Crystal record: W5GeSi9 (Fmm2)

The starting structure is that of WSi2 (I4/mmm), with 1/10 of the Si replaced by Ge in one ordered arrangement.

How was it computed?
PBE: plane-wave DFT (VASP), gave the structure
PET-MAD-S 1.6: machine-learned potential, relaxed for itself

Computing times, on virtual CPUs of a shared server
Method | k-points | One run
PBE (VASP) | 8×8×8 | 3.9 min on 6 CPUs
PET-MAD-S 1.6 | n/a | 1.1 s on 1 CPU
One run is the wall time to compute the 15-atom cell from scratch, at fixed geometry with those k-points, plus any analysis of its bands, orbitals and charges, which differs between methods.

The density of states is a broadened average over interpolated bands, and can be 20% or more from the value at the Fermi level itself. The k-mesh alone can make changes of about 3% in the density of states, so its trend here is hardly resolved. A review of the runs doubts the density of states, as the average over energy may be far from the value at the Fermi level itself, and can even change the other way.

What does the calculation predict?
Method | Formation energy (eV/atom) | Volume per atom (Å³) | Bulk modulus (GPa) | Density of states within 0.4 eV of E_F (states/eV per atom)
PBE | −0.285 | 13.85 | n/a | 0.15
PET-MAD-S 1.6 | −0.256 | 13.51 | 199 | n/a

It has no band gap in PBE, and the states at the Fermi level are mainly W d.

What is known of its stability?
At 0 K, PET-MAD-S 1.6 finds no imaginary vibration in a supercell of 60 atoms.

Where are the atoms?
The crystal is orthorhombic (Fmm2). Its primitive cell in extended XYZ format, in Å:
15
Lattice="0 3.9535 2.2928 0 3.9535 -2.2928 -11.4613 0 2.2928" pbc="T T T"
Si -9.165 6.048 2.293
Si -9.133 3.447 2.293
Si -6.872 2.094 2.293
Si -6.872 3.432 0
Si -4.589 2.094 0
Si -4.589 3.432 2.293
Si -2.296 6.048 0
Si -2.328 3.447 0
Si 0 7.4 0
Ge 0 2.117 0
W -9.144 4.73 0
W -6.87 4.742 2.293
W -4.592 4.742 0
W -2.317 4.73 2.293
W 0 4.753 0